Relaxed structures: Zr4PtCu

In Zr4PtCu, a fraction x of the Cu atoms was replaced by Ni. Every composition used one cell of 12 atoms with 2 of these sites, and the atoms and the lattice relaxed.

Zr4PtCu (P4/mmm), relaxed in r2SCAN+rVV10:
{"group": "P4/mmm", "cell": {"a": 3.292, "c": 10.812}, "sites": [["Cu", "1d", 0.5, 0.5, 0.5], ["Pt", "1a", 0, 0, 0], ["Zr", "2g", 0, 0, 0.3458], ["Zr", "2h", 0.5, 0.5, 0.1554]]}

Zr4PtCu (P4/mmm), relaxed in HSE06:
{"group": "P4/mmm", "cell": {"a": 3.292, "c": 10.934}, "sites": [["Cu", "1d", 0.5, 0.5, 0.5], ["Pt", "1a", 0, 0, 0], ["Zr", "2g", 0, 0, 0.3425], ["Zr", "2h", 0.5, 0.5, 0.155]]}

Zr4PtCu (P4/mmm), relaxed in HISS:
{"group": "P4/mmm", "cell": {"a": 3.292, "c": 10.96}, "sites": [["Cu", "1d", 0.5, 0.5, 0.5], ["Pt", "1a", 0, 0, 0], ["Zr", "2g", 0, 0, 0.3417], ["Zr", "2h", 0.5, 0.5, 0.1547]]}

Zr8Pt2CuNi (I4/mmm), relaxed in PBEsol:
{"group": "I4/mmm", "cell": {"a": 4.628, "c": 21.224}, "sites": [["Cu", "2a", 0, 0, 0], ["Ni", "2b", 0, 0, 0.5], ["Pt", "4d", 0, 0.5, 0.25], ["Zr", "4e", 0, 0, 0.1716], ["Zr", "4e", 0, 0, 0.3286], ["Zr", "8g", 0, 0.5, 0.0754]]}

Zr8Pt2CuNi (I4/mmm), relaxed in r2SCAN+rVV10:
{"group": "I4/mmm", "cell": {"a": 4.651, "c": 21.434}, "sites": [["Cu", "2a", 0, 0, 0], ["Ni", "2b", 0, 0, 0.5], ["Pt", "4d", 0, 0.5, 0.25], ["Zr", "4e", 0, 0, 0.1717], ["Zr", "4e", 0, 0, 0.3285], ["Zr", "8g", 0, 0.5, 0.0756]]}

Zr8Pt2CuNi (I4/mmm), relaxed in HSE06:
{"group": "I4/mmm", "cell": {"a": 4.639, "c": 21.771}, "sites": [["Cu", "2a", 0, 0, 0], ["Ni", "2b", 0, 0, 0.5], ["Pt", "4d", 0, 0.5, 0.25], ["Zr", "4e", 0, 0, 0.1719], ["Zr", "4e", 0, 0, 0.3278], ["Zr", "8g", 0, 0.5, 0.0771]]}

Zr8Pt2CuNi (I4/mmm), relaxed in HISS:
{"group": "I4/mmm", "cell": {"a": 4.632, "c": 21.87}, "sites": [["Cu", "2a", 0, 0, 0], ["Ni", "2b", 0, 0, 0.5], ["Pt", "4d", 0, 0.5, 0.25], ["Zr", "4e", 0, 0, 0.1718], ["Zr", "4e", 0, 0, 0.3277], ["Zr", "8g", 0, 0.5, 0.0772]]}

Zr4PtNi (P4/mmm), relaxed in r2SCAN:
{"group": "P4/mmm", "cell": {"a": 3.299, "c": 10.627}, "sites": [["Ni", "1d", 0.5, 0.5, 0.5], ["Pt", "1a", 0, 0, 0], ["Zr", "2g", 0, 0, 0.352], ["Zr", "2h", 0.5, 0.5, 0.1586]]}

Zr4PtNi (P4/mmm), relaxed in PBEsol:
{"group": "P4/mmm", "cell": {"a": 3.273, "c": 10.489}, "sites": [["Ni", "1d", 0.5, 0.5, 0.5], ["Pt", "1a", 0, 0, 0], ["Zr", "2g", 0, 0, 0.3522], ["Zr", "2h", 0.5, 0.5, 0.1587]]}

Zr4PtNi (P4/mmm), relaxed in r2SCAN+rVV10:
{"group": "P4/mmm", "cell": {"a": 3.29, "c": 10.579}, "sites": [["Ni", "1d", 0.5, 0.5, 0.5], ["Pt", "1a", 0, 0, 0], ["Zr", "2g", 0, 0, 0.352], ["Zr", "2h", 0.5, 0.5, 0.1587]]}

Zr4PtNi (P4/mmm), relaxed in HSE06:
{"group": "P4/mmm", "cell": {"a": 3.287, "c": 10.663}, "sites": [["Ni", "1d", 0.5, 0.5, 0.5], ["Pt", "1a", 0, 0, 0], ["Zr", "2g", 0, 0, 0.3508], ["Zr", "2h", 0.5, 0.5, 0.159]]}

Zr4PtNi (P4/mmm), relaxed in HISS:
{"group": "P4/mmm", "cell": {"a": 3.282, "c": 10.7}, "sites": [["Ni", "1d", 0.5, 0.5, 0.5], ["Pt", "1a", 0, 0, 0], ["Zr", "2g", 0, 0, 0.3508], ["Zr", "2h", 0.5, 0.5, 0.1591]]}
